Crystal record: ZnNi3O4 (Pm-3m)

This crystal was derived from MgO (Fm-3m) by replacing Mg by Ni, then replacing 25% of the Ni by Zn in an ordered pattern.

PBEsol: plane-wave DFT (our DFT code), gave the structure
PET-OMat-S: machine-learned potential, relaxed for itself
r2SCAN: meta-GGA DFT (VASP), relaxed for itself
HSE06: hybrid DFT (our DFT code), at the PBEsol geometry

Computing times, on virtual CPUs of a shared Intel Xeon (Granite Rapids) server
Method | k-points | One run
PBEsol (our DFT code) | 9×9×9 | 53 s on 1 CPU
r2SCAN (VASP) | 9×9×9 | not given
HSE06 (our DFT code) | 5×5×5 | 64 s on 4 CPUs
PET-OMat-S | n/a | under 1 s on 1 CPU
One run is the wall time to compute the 8-atom cell from scratch, at fixed geometry with those k-points, plus any analysis of its bands, orbitals and charges, which differs between methods.

The density of states is a broadened average over interpolated bands, and can be 20% or more from the value at the Fermi level itself. Bulk ZnNi3O4 was computed with parallel spins. At its relaxed geometry under PBEsol, the lower of two antiparallel starts ends about 280 meV per magnetic atom lower, so the moment, gap and stability given are not the ground state's.

The crystal is cubic (Pm-3m). Its primitive cell in POSCAR format:
ZnNi3O4
1.0
-4.1509 0 0
0 0 4.1509
0 4.1509 0
O Zn Ni
4 1 3
Direct
0.5 0.5 0.5
0.5 0 0
0 0.5 0
0 0 0.5
0 0 0
0 0.5 0.5
0.5 0 0.5
0.5 0.5 0

Property | Method and value
Band gap (eV) | PBEsol gives 0.00, r2SCAN gives 0.86
Formation energy (eV/atom) | PBEsol gives −0.707
Spin moment per atom (μB) | PBEsol gives 0.42, r2SCAN gives 0.75, HSE06 gives 0.75
Volume per atom (Å³) | PBEsol gives 8.94, PET-OMat-S gives 9.65
Bulk modulus (GPa) | PET-OMat-S gives 189
Density of states within 0.4 eV of E_F (states/eV per atom) | PBEsol gives 0.68

It has no band gap in PBEsol, and the states at the Fermi level are mainly Ni d. All-electron LDA (VWN) in the program FLEUR disagrees on the spin moment per atom, giving 0.00 μB.

At 0 K, PBEsol in the program VASP finds no imaginary vibration at the zone centre. Its PBEsol energy of mixing from NiO and ZnO in the Fm-3m structure is +15 meV/atom.